Relaxed structures: Ga2Al4P3As3

In Ga2Al4P3As3, every P atom was replaced by N or Sb. Each began in the structure of Ga2Al4P3As3, and the atoms and the lattice relaxed within its symmetry.

Ga2Al4P3As3 (P3m1), relaxed in LDA (GPAW):
{"group": "P3m1", "cell": {"a": 3.904, "c": 19.272}, "sites": [["Al", "1b", "1/3", "2/3", 0.6659], ["Al", "1b", "1/3", "2/3", 0.9994], ["Al", "1c", "2/3", "1/3", 0.1707], ["Al", "1c", "2/3", "1/3", 0.5042], ["As", "1b", "1/3", "2/3", 0.1261], ["As", "1b", "1/3", "2/3", 0.4599], ["As", "1c", "2/3", "1/3", 0.9553], ["Ga", "1b", "1/3", "2/3", 0.3332], ["Ga", "1c", "2/3", "1/3", 0.8286], ["P", "1b", "1/3", "2/3", 0.7886], ["P", "1c", "2/3", "1/3", 0.2932], ["P", "1c", "2/3", "1/3", 0.6268]]}

Ga2Al4P3As3 (P3m1), relaxed in GAM (VASP):
{"group": "P3m1", "cell": {"a": 3.968, "c": 19.628}, "sites": [["Al", "1b", "1/3", "2/3", 0.6658], ["Al", "1b", "1/3", "2/3", 0.9995], ["Al", "1c", "2/3", "1/3", 0.1717], ["Al", "1c", "2/3", "1/3", 0.5058], ["As", "1b", "1/3", "2/3", 0.1266], ["As", "1b", "1/3", "2/3", 0.4609], ["As", "1c", "2/3", "1/3", 0.9553], ["Ga", "1b", "1/3", "2/3", 0.3326], ["Ga", "1c", "2/3", "1/3", 0.8269], ["P", "1b", "1/3", "2/3", 0.787], ["P", "1c", "2/3", "1/3", 0.2927], ["P", "1c", "2/3", "1/3", 0.6271]]}

Ga2Al4P3As3 (P3m1), relaxed in r2SCANh (VASP):
{"group": "P3m1", "cell": {"a": 3.918, "c": 19.382}, "sites": [["Al", "1b", "1/3", "2/3", 0.6661], ["Al", "1b", "1/3", "2/3", 0.9994], ["Al", "1c", "2/3", "1/3", 0.1707], ["Al", "1c", "2/3", "1/3", 0.504], ["As", "1b", "1/3", "2/3", 0.126], ["As", "1b", "1/3", "2/3", 0.4597], ["As", "1c", "2/3", "1/3", 0.9553], ["Ga", "1b", "1/3", "2/3", 0.3332], ["Ga", "1c", "2/3", "1/3", 0.8288], ["P", "1b", "1/3", "2/3", 0.7889], ["P", "1c", "2/3", "1/3", 0.2933], ["P", "1c", "2/3", "1/3", 0.6265]]}

Ga2Al4P3As3 (P3m1), relaxed in PBEsol+D3(BJ) (SIESTA):
{"group": "P3m1", "cell": {"a": 3.914, "c": 19.334}, "sites": [["Al", "1b", "1/3", "2/3", 0.666], ["Al", "1b", "1/3", "2/3", 0.9994], ["Al", "1c", "2/3", "1/3", 0.1711], ["Al", "1c", "2/3", "1/3", 0.5045], ["As", "1b", "1/3", "2/3", 0.1261], ["As", "1b", "1/3", "2/3", 0.4597], ["As", "1c", "2/3", "1/3", 0.9549], ["Ga", "1b", "1/3", "2/3", 0.3329], ["Ga", "1c", "2/3", "1/3", 0.8281], ["P", "1b", "1/3", "2/3", 0.7887], ["P", "1c", "2/3", "1/3", 0.2936], ["P", "1c", "2/3", "1/3", 0.627]]}

Ga2Al4N3As3 (P3m1), relaxed in PBEsol (VASP):
{"group": "P3m1", "cell": {"a": 3.561, "c": 17.823}, "sites": [["Al", "1b", "1/3", "2/3", 0.6623], ["Al", "1b", "1/3", "2/3", 0.9963], ["Al", "1c", "2/3", "1/3", 0.196], ["Al", "1c", "2/3", "1/3", 0.5306], ["As", "1b", "1/3", "2/3", 0.132], ["As", "1b", "1/3", "2/3", 0.4682], ["As", "1c", "2/3", "1/3", 0.9338], ["Ga", "1b", "1/3", "2/3", 0.3311], ["Ga", "1c", "2/3", "1/3", 0.7959], ["N", "1b", "1/3", "2/3", 0.7677], ["N", "1c", "2/3", "1/3", 0.3016], ["N", "1c", "2/3", "1/3", 0.6366]]}

Ga2Al4Sb3As3 (P3m1), relaxed in PBEsol (VASP):
{"group": "P3m1", "cell": {"a": 4.165, "c": 20.624}, "sites": [["Al", "1b", "1/3", "2/3", 0.0019], ["Al", "1b", "1/3", "2/3", 0.6694], ["Al", "1c", "2/3", "1/3", 0.1584], ["Al", "1c", "2/3", "1/3", 0.491], ["As", "1b", "1/3", "2/3", 0.1221], ["As", "1b", "1/3", "2/3", 0.455], ["As", "1c", "2/3", "1/3", 0.9655], ["Ga", "1b", "1/3", "2/3", 0.3355], ["Ga", "1c", "2/3", "1/3", 0.846], ["Sb", "1b", "1/3", "2/3", 0.7986], ["Sb", "1c", "2/3", "1/3", 0.2881], ["Sb", "1c", "2/3", "1/3", 0.6206]]}

Ga2Al4Sb3As3 (P3m1), relaxed in LDA (GPAW):
{"group": "P3m1", "cell": {"a": 4.125, "c": 20.434}, "sites": [["Al", "1b", "1/3", "2/3", 0.0018], ["Al", "1b", "1/3", "2/3", 0.6692], ["Al", "1c", "2/3", "1/3", 0.1587], ["Al", "1c", "2/3", "1/3", 0.4914], ["As", "1b", "1/3", "2/3", 0.1222], ["As", "1b", "1/3", "2/3", 0.4554], ["As", "1c", "2/3", "1/3", 0.9654], ["Ga", "1b", "1/3", "2/3", 0.3353], ["Ga", "1c", "2/3", "1/3", 0.8454], ["Sb", "1b", "1/3", "2/3", 0.7983], ["Sb", "1c", "2/3", "1/3", 0.2881], ["Sb", "1c", "2/3", "1/3", 0.6208]]}

Ga2Al4Sb3As3 (P3m1), relaxed in GAM (VASP):
{"group": "P3m1", "cell": {"a": 4.255, "c": 21.085}, "sites": [["Al", "1b", "1/3", "2/3", 0.0022], ["Al", "1b", "1/3", "2/3", 0.6686], ["Al", "1c", "2/3", "1/3", 0.1587], ["Al", "1c", "2/3", "1/3", 0.4925], ["As", "1b", "1/3", "2/3", 0.1218], ["As", "1b", "1/3", "2/3", 0.4561], ["As", "1c", "2/3", "1/3", 0.9652], ["Ga", "1b", "1/3", "2/3", 0.3356], ["Ga", "1c", "2/3", "1/3", 0.8448], ["Sb", "1b", "1/3", "2/3", 0.7972], ["Sb", "1c", "2/3", "1/3", 0.2877], ["Sb", "1c", "2/3", "1/3", 0.6216]]}

Ga2Al4Sb3As3 (P3m1), relaxed in r2SCANh (VASP):
{"group": "P3m1", "cell": {"a": 4.156, "c": 20.625}, "sites": [["Al", "1b", "1/3", "2/3", 0.0019], ["Al", "1b", "1/3", "2/3", 0.6693], ["Al", "1c", "2/3", "1/3", 0.1585], ["Al", "1c", "2/3", "1/3", 0.4912], ["As", "1b", "1/3", "2/3", 0.1219], ["As", "1b", "1/3", "2/3", 0.4552], ["As", "1c", "2/3", "1/3", 0.9653], ["Ga", "1b", "1/3", "2/3", 0.3356], ["Ga", "1c", "2/3", "1/3", 0.8458], ["Sb", "1b", "1/3", "2/3", 0.7985], ["Sb", "1c", "2/3", "1/3", 0.2881], ["Sb", "1c", "2/3", "1/3", 0.6208]]}

Ga2Al4Sb3As3 (P3m1), relaxed in PBEsol+D3(BJ) (SIESTA):
{"group": "P3m1", "cell": {"a": 4.148, "c": 20.529}, "sites": [["Al", "1b", "1/3", "2/3", 0.0018], ["Al", "1b", "1/3", "2/3", 0.6691], ["Al", "1c", "2/3", "1/3", 0.1585], ["Al", "1c", "2/3", "1/3", 0.4913], ["As", "1b", "1/3", "2/3", 0.1222], ["As", "1b", "1/3", "2/3", 0.4555], ["As", "1c", "2/3", "1/3", 0.9656], ["Ga", "1b", "1/3", "2/3", 0.3356], ["Ga", "1c", "2/3", "1/3", 0.8457], ["Sb", "1b", "1/3", "2/3", 0.7981], ["Sb", "1c", "2/3", "1/3", 0.2879], ["Sb", "1c", "2/3", "1/3", 0.6206]]}
